Relaxed structures: YScIn2N4

In YScIn2N4 at 8 GPa, every Y atom was replaced by Al, Ga or Lu. Each began in the structure of YScIn2N4, and the atoms and the lattice relaxed at 8 GPa within its symmetry.

YScIn2N4 (I4/mmm), at 8 GPa, relaxed in r2SCAN+D3(BJ)-ATM+SOC:
{"group": "I4/mmm", "cell": {"a": 4.622, "c": 9.214}, "sites": [["In", "4d", 0, 0.5, 0.25], ["N", "4c", 0, 0.5, 0], ["N", "4e", 0, 0, 0.2404], ["Sc", "2a", 0, 0, 0], ["Y", "2b", 0, 0, 0.5]]}

AlScIn2N4 (I4/mmm), at 8 GPa, relaxed in HSE06:
{"group": "I4/mmm", "cell": {"a": 4.454, "c": 8.779}, "sites": [["Al", "2b", 0, 0, 0.5], ["In", "4d", 0, 0.5, 0.25], ["N", "4c", 0, 0.5, 0], ["N", "4e", 0, 0, 0.2686], ["Sc", "2a", 0, 0, 0]]}

AlScIn2N4 (I4/mmm), at 8 GPa, relaxed in PBEsol:
{"group": "I4/mmm", "cell": {"a": 4.453, "c": 8.789}, "sites": [["Al", "2b", 0, 0, 0.5], ["In", "4d", 0, 0.5, 0.25], ["N", "4c", 0, 0.5, 0], ["N", "4e", 0, 0, 0.2688], ["Sc", "2a", 0, 0, 0]]}

AlScIn2N4 (I4/mmm), at 8 GPa, relaxed in r2SCAN:
{"group": "I4/mmm", "cell": {"a": 4.466, "c": 8.804}, "sites": [["Al", "2b", 0, 0, 0.5], ["In", "4d", 0, 0.5, 0.25], ["N", "4c", 0, 0.5, 0], ["N", "4e", 0, 0, 0.2693], ["Sc", "2a", 0, 0, 0]]}

AlScIn2N4 (I4/mmm), at 8 GPa, relaxed in r2SCAN+D3(BJ)-ATM+SOC:
{"group": "I4/mmm", "cell": {"a": 4.456, "c": 8.786}, "sites": [["Al", "2b", 0, 0, 0.5], ["In", "4d", 0, 0.5, 0.25], ["N", "4c", 0, 0.5, 0], ["N", "4e", 0, 0, 0.2693], ["Sc", "2a", 0, 0, 0]]}

GaScIn2N4 (I4/mmm), at 8 GPa, relaxed in HSE06:
{"group": "I4/mmm", "cell": {"a": 4.495, "c": 8.79}, "sites": [["Ga", "2b", 0, 0, 0.5], ["In", "4d", 0, 0.5, 0.25], ["N", "4c", 0, 0.5, 0], ["N", "4e", 0, 0, 0.2624], ["Sc", "2a", 0, 0, 0]]}

GaScIn2N4 (I4/mmm), at 8 GPa, relaxed in PBEsol:
{"group": "I4/mmm", "cell": {"a": 4.497, "c": 8.785}, "sites": [["Ga", "2b", 0, 0, 0.5], ["In", "4d", 0, 0.5, 0.25], ["N", "4c", 0, 0.5, 0], ["N", "4e", 0, 0, 0.2624], ["Sc", "2a", 0, 0, 0]]}

GaScIn2N4 (I4/mmm), at 8 GPa, relaxed in r2SCAN:
{"group": "I4/mmm", "cell": {"a": 4.509, "c": 8.809}, "sites": [["Ga", "2b", 0, 0, 0.5], ["In", "4d", 0, 0.5, 0.25], ["N", "4c", 0, 0.5, 0], ["N", "4e", 0, 0, 0.2627], ["Sc", "2a", 0, 0, 0]]}

GaScIn2N4 (I4/mmm), at 8 GPa, relaxed in r2SCAN+D3(BJ)-ATM+SOC:
{"group": "I4/mmm", "cell": {"a": 4.498, "c": 8.793}, "sites": [["Ga", "2b", 0, 0, 0.5], ["In", "4d", 0, 0.5, 0.25], ["N", "4c", 0, 0.5, 0], ["N", "4e", 0, 0, 0.2627], ["Sc", "2a", 0, 0, 0]]}

LuScIn2N4 (I4/mmm), at 8 GPa, relaxed in HSE06:
{"group": "I4/mmm", "cell": {"a": 4.582, "c": 9.17}, "sites": [["In", "4d", 0, 0.5, 0.25], ["Lu", "2b", 0, 0, 0.5], ["N", "4c", 0, 0.5, 0], ["N", "4e", 0, 0, 0.2431], ["Sc", "2a", 0, 0, 0]]}

LuScIn2N4 (I4/mmm), at 8 GPa, relaxed in PBEsol:
{"group": "I4/mmm", "cell": {"a": 4.562, "c": 9.168}, "sites": [["In", "4d", 0, 0.5, 0.25], ["Lu", "2b", 0, 0, 0.5], ["N", "4c", 0, 0.5, 0], ["N", "4e", 0, 0, 0.2438], ["Sc", "2a", 0, 0, 0]]}

LuScIn2N4 (I4/mmm), at 8 GPa, relaxed in r2SCAN:
{"group": "I4/mmm", "cell": {"a": 4.583, "c": 9.196}, "sites": [["In", "4d", 0, 0.5, 0.25], ["Lu", "2b", 0, 0, 0.5], ["N", "4c", 0, 0.5, 0], ["N", "4e", 0, 0, 0.2439], ["Sc", "2a", 0, 0, 0]]}

LuScIn2N4 (I4/mmm), at 8 GPa, relaxed in r2SCAN+D3(BJ)-ATM+SOC:
{"group": "I4/mmm", "cell": {"a": 4.572, "c": 9.176}, "sites": [["In", "4d", 0, 0.5, 0.25], ["Lu", "2b", 0, 0, 0.5], ["N", "4c", 0, 0.5, 0], ["N", "4e", 0, 0, 0.244], ["Sc", "2a", 0, 0, 0]]}
